Relaxed structures: BN

The amount of Au in BN was varied, by putting it in place of one B atom (site 1 of 2) in cells of 64, 36 and 16 atoms. In each cell the atoms and the lattice relaxed.

BN (P-6m2), relaxed in vdW-DF2 (VASP):
{"group": "P-6m2", "cell": {"a": 2.521, "c": 6.931}, "sites": [["B", "1a", 0, 0, 0], ["B", "1d", "1/3", "2/3", 0.5], ["N", "1b", 0, 0, 0.5], ["N", "1e", "2/3", "1/3", 0]]}

Au substituting for B (site 1 of 2) in BN (P-6m2), 5.56% Au, spin-polarized, relaxed in r2SCAN+rVV10 (our DFT code):
{"group": "R3m", "cell": {"a": 7.545, "c": 20.94}, "sites": [["Au", "3a", 0, 0, 0.0634], ["B", "3a", 0, 0, 0.32], ["B", "3a", 0, 0, 0.6604], ["B", "9b", 0.2201, 0.4403, 0.8376], ["B", "9b", 0.2216, 0.1108, 0.8375], ["B", "9b", 0.2218, 0.1109, 0.5043], ["B", "18c", 0.0022, 0.334, 0.3252], ["N", "3a", 0, 0, 0.1703], ["N", "3a", 0, 0, 0.5039], ["N", "3a", 0, 0, 0.8363], ["N", "9b", 0.092, 0.546, 0.6631], ["N", "9b", 0.1105, 0.2211, 0.6605], ["N", "9b", 0.111, 0.2219, 0.3198], ["N", "18c", 0.0002, 0.334, 0.1711]]}

Au substituting for B (site 1 of 2) in BN (P-6m2), 5.56% Au, spin-polarized, relaxed in rVV10 (VASP):
{"group": "R3m", "cell": {"a": 7.596, "c": 21.329}, "sites": [["Au", "3a", 0, 0, 0.0635], ["B", "3a", 0, 0, 0.32], ["B", "3a", 0, 0, 0.6596], ["B", "9b", 0.2202, 0.4404, 0.838], ["B", "9b", 0.2216, 0.1108, 0.838], ["B", "9b", 0.2218, 0.1109, 0.5048], ["B", "18c", 0.0022, 0.334, 0.3246], ["N", "3a", 0, 0, 0.1706], ["N", "3a", 0, 0, 0.5042], ["N", "3a", 0, 0, 0.8369], ["N", "9b", 0.0915, 0.5458, 0.6623], ["N", "9b", 0.1105, 0.2211, 0.6596], ["N", "9b", 0.111, 0.222, 0.3198], ["N", "18c", 0.0002, 0.334, 0.1716]]}

Au substituting for B (site 1 of 2) in BN (P-6m2), 5.56% Au, spin-polarized, relaxed in vdW-DF2 (VASP):
{"group": "R3m", "cell": {"a": 7.607, "c": 22.682}, "sites": [["Au", "3a", 0, 0, 0.0635], ["B", "3a", 0, 0, 0.3188], ["B", "3a", 0, 0, 0.658], ["B", "9b", 0.2204, 0.4408, 0.8382], ["B", "9b", 0.2217, 0.1109, 0.8391], ["B", "9b", 0.222, 0.111, 0.5058], ["B", "18c", 0.002, 0.334, 0.3239], ["N", "3a", 0, 0, 0.1686], ["N", "3a", 0, 0, 0.5056], ["N", "3a", 0, 0, 0.8383], ["N", "9b", 0.0902, 0.5451, 0.663], ["N", "9b", 0.1106, 0.2212, 0.6582], ["N", "9b", 0.1109, 0.2219, 0.3185], ["N", "18c", 0.0004, 0.3334, 0.5059]]}

Au substituting for B (site 1 of 2) in BN (P-6m2), 12.5% Au, spin-polarized, relaxed in r2SCAN+rVV10 (our DFT code) (doubtful):
{"group": "P3m1", "cell": {"a": 5.059, "c": 6.909}, "sites": [["Au", "1c", "2/3", "1/3", 0.1772], ["B", "1b", "1/3", "2/3", 0.5152], ["B", "3d", 0.1652, 0.3305, 0.9639], ["B", "3d", 0.3292, 0.1646, 0.511], ["N", "1a", 0, 0, 0.9699], ["N", "1c", "2/3", "1/3", 0.503], ["N", "3d", 0.0216, 0.5108, 0.9602], ["N", "3d", 0.1669, 0.3337, 0.5136]]}

Au substituting for B (site 1 of 2) in BN (P-6m2), 12.5% Au, spin-polarized, relaxed in rVV10 (VASP):
{"group": "P3m1", "cell": {"a": 5.091, "c": 7.107}, "sites": [["Au", "1c", "2/3", "1/3", 0.1792], ["B", "1b", "1/3", "2/3", 0.5179], ["B", "3d", 0.165, 0.33, 0.9601], ["B", "3d", 0.3293, 0.1646, 0.5136], ["N", "1a", 0, 0, 0.9632], ["N", "1c", "2/3", "1/3", 0.5044], ["N", "3d", 0.0226, 0.5113, 0.9587], ["N", "3d", 0.1668, 0.3336, 0.5166]]}

Au substituting for B (site 1 of 2) in BN (P-6m2), 12.5% Au, spin-polarized, relaxed in LDA (ABINIT):
{"group": "P3m1", "cell": {"a": 5.038, "c": 6.775}, "sites": [["Au", "1c", "2/3", "1/3", 0.1782], ["B", "1b", "1/3", "2/3", 0.514], ["B", "3d", 0.165, 0.33, 0.9646], ["B", "3d", 0.3291, 0.1646, 0.5082], ["N", "1a", 0, 0, 0.9686], ["N", "1c", "2/3", "1/3", 0.5016], ["N", "3d", 0.0216, 0.5108, 0.9647], ["N", "3d", 0.1669, 0.3339, 0.5121]]}

Au substituting for B (site 1 of 2) in BN (P-6m2), 12.5% Au, spin-polarized, relaxed in vdW-DF2 (VASP):
{"group": "P3m1", "cell": {"a": 5.099, "c": 7.518}, "sites": [["Au", "1c", "2/3", "1/3", 0.1803], ["B", "1b", "1/3", "2/3", 0.5188], ["B", "3d", 0.1648, 0.3296, 0.9586], ["B", "3d", 0.3296, 0.1648, 0.5147], ["N", "1a", 0, 0, 0.9594], ["N", "1c", "2/3", "1/3", 0.503], ["N", "3d", 0.0237, 0.5118, 0.9588], ["N", "3d", 0.1667, 0.3334, 0.5179]]}
